Relaxed structures: BaBiF6

Hydrostatic pressure was applied to BaBiF6. The atoms and the lattice relaxed at each pressure.

BaBiF6 (R-3m), unstable to distortion according to a learned potential, relaxed in r2SCAN (VASP):
{"group": "R-3m", "cell": {"a": 7.649, "c": 7.692}, "sites": [["Ba", "3a", 0, 0, 0], ["Bi", "3b", 0, 0, 0.5], ["F", "18h", 0.0883, 0.5441, 0.3483]]}

BaBiF6 (R-3m), unstable to distortion according to a learned potential, relaxed in PBEsol (VASP):
{"group": "R-3m", "cell": {"a": 7.63, "c": 7.647}, "sites": [["Ba", "3a", 0, 0, 0], ["Bi", "3b", 0, 0, 0.5], ["F", "18h", 0.0878, 0.5439, 0.3497]]}

BaBiF6 (R-3m), unstable to distortion according to a learned potential, relaxed in optB88-vdW (SIESTA):
{"group": "R-3m", "cell": {"a": 7.682, "c": 7.761}, "sites": [["Ba", "3a", 0, 0, 0], ["Bi", "3b", 0, 0, 0.5], ["F", "18h", 0.0869, 0.5435, 0.3542]]}

BaBiF6 (R-3m), at 2 GPa, relaxed in r2SCAN (VASP):
{"group": "R-3m", "cell": {"a": 7.557, "c": 7.625}, "sites": [["Ba", "3a", 0, 0, 0], ["Bi", "3b", 0, 0, 0.5], ["F", "18h", 0.0869, 0.5435, 0.3501]]}

BaBiF6 (R-3m), at 2 GPa, relaxed in PBEsol (VASP):
{"group": "R-3m", "cell": {"a": 7.532, "c": 7.582}, "sites": [["Ba", "3a", 0, 0, 0], ["Bi", "3b", 0, 0, 0.5], ["F", "18h", 0.0863, 0.5432, 0.3515]]}

BaBiF6 (R-3m), at 2 GPa, relaxed in optB88-vdW (SIESTA):
{"group": "R-3m", "cell": {"a": 7.59, "c": 7.705}, "sites": [["Ba", "3a", 0, 0, 0], ["Bi", "3b", 0, 0, 0.5], ["F", "18h", 0.0858, 0.5429, 0.3557]]}

BaBiF6 (R-3m), at 4 GPa, relaxed in r2SCAN (VASP):
{"group": "R-3m", "cell": {"a": 7.479, "c": 7.571}, "sites": [["Ba", "3a", 0, 0, 0], ["Bi", "3b", 0, 0, 0.5], ["F", "18h", 0.0859, 0.543, 0.3516]]}

BaBiF6 (R-3m), at 4 GPa, relaxed in PBEsol (VASP):
{"group": "R-3m", "cell": {"a": 7.452, "c": 7.53}, "sites": [["Ba", "3a", 0, 0, 0], ["Bi", "3b", 0, 0, 0.5], ["F", "18h", 0.0852, 0.5426, 0.3529]]}

BaBiF6 (R-3m), at 4 GPa, relaxed in optB88-vdW (SIESTA):
{"group": "R-3m", "cell": {"a": 7.513, "c": 7.655}, "sites": [["Ba", "3a", 0, 0, 0], ["Bi", "3b", 0, 0, 0.5], ["F", "18h", 0.0849, 0.5425, 0.357]]}

BaBiF6 (R-3m), at 8 GPa, relaxed in r2SCAN (VASP):
{"group": "R-3m", "cell": {"a": 7.352, "c": 7.484}, "sites": [["Ba", "3a", 0, 0, 0], ["Bi", "3b", 0, 0, 0.5], ["F", "18h", 0.0845, 0.5423, 0.3539]]}

BaBiF6 (R-3m), at 8 GPa, relaxed in PBEsol (VASP):
{"group": "R-3m", "cell": {"a": 7.32, "c": 7.445}, "sites": [["Ba", "3a", 0, 0, 0], ["Bi", "3b", 0, 0, 0.5], ["F", "18h", 0.0837, 0.5419, 0.3553]]}

BaBiF6 (R-3m), at 8 GPa, relaxed in optB88-vdW (SIESTA):
{"group": "R-3m", "cell": {"a": 7.384, "c": 7.578}, "sites": [["Ba", "3a", 0, 0, 0], ["Bi", "3b", 0, 0, 0.5], ["F", "18h", 0.0838, 0.5419, 0.3591]]}
